Relaxed structures: Hg2InAlCl4

In Hg2InAlCl4, every Cl atom was replaced by F, Br or I. Each began in the structure of Hg2InAlCl4, and the atoms and the lattice relaxed within its symmetry.

Hg2InAlCl4 (Cm), relaxed in PBEsol:
{"group": "Cm", "cell": {"a": 6.02, "b": 12.8, "c": 6.281, "beta": 98.23}, "sites": [["Al", "2a", 0.3491, 0, 0.3573], ["Cl", "2a", 0.3826, 0, 0.0169], ["Cl", "2a", 0.4936, 0.5, 0.3723], ["Cl", "4b", 0.0007, 0.3626, 0.5082], ["Hg", "4b", 0.3967, 0.274, 0.0075], ["In", "2a", 0.3445, 0.5, 0.8414]]}

Hg2InAlBr4 (started in Cm), relaxed in r2SCAN:
8
Lattice="6.4192 0.1233 0.0659 0.9013 6.5237 -0.855 3.1287 0.9296 6.5587" pbc="T T T"
Hg 1.283 6.59 -0.173
Hg 4.484 6.742 0.543
Br 7.979 3.672 2.047
Br 7.597 7.152 3.501
Br 4.794 4.715 3.79
Al 7.102 4.881 3.797
In 3.406 1.63 4.182
Br 7.932 4.175 5.824

Hg2InAlI4 (P1), relaxed in r2SCAN:
8
Lattice="6.9261 0.2579 0.0598 1.1042 6.8871 -0.8897 3.3858 1.0303 6.7294" pbc="T T T"
Hg 1.617 6.991 -0.23
Hg 5.027 7.216 0.577
I 1.814 3.732 1.878
I 5.203 4.992 3.89
Al 7.736 5.277 3.882
In 3.612 1.693 4.296
I 7.122 0.905 4.441
I 8.687 4.543 6.119

Hg2InAlBr4 (P1), held on the lattice of Hg2InAlCl4, relaxed in PBEsol:
8
Lattice="6.0196 0.0897 0.0724 0.8175 6.1743 -0.8068 2.9384 0.8898 6.3802" pbc="T T T"
Hg 1.309 6.23 -0.119
Hg 4.309 6.353 0.539
Br 7.411 3.406 1.925
Br 4.3 4.489 3.702
Al 6.608 4.594 3.717
In 3.248 1.529 4.075
Br 6.307 0.678 4.23
Br 7.362 3.917 5.777

Hg2InAlBr4 (P1), held on the lattice of Hg2InAlCl4, relaxed in r2SCAN:
8
Lattice="6.1537 0.0587 0.0711 0.8033 6.2402 -0.826 2.9963 0.8836 6.5223" pbc="T T T"
Hg 1.236 6.3 -0.152
Hg 4.304 6.425 0.575
Br 7.574 3.434 2.007
Br 4.45 4.48 3.781
Al 6.754 4.61 3.796
In 3.311 1.506 4.173
Br 6.439 0.629 4.328
Br 7.523 3.946 5.851
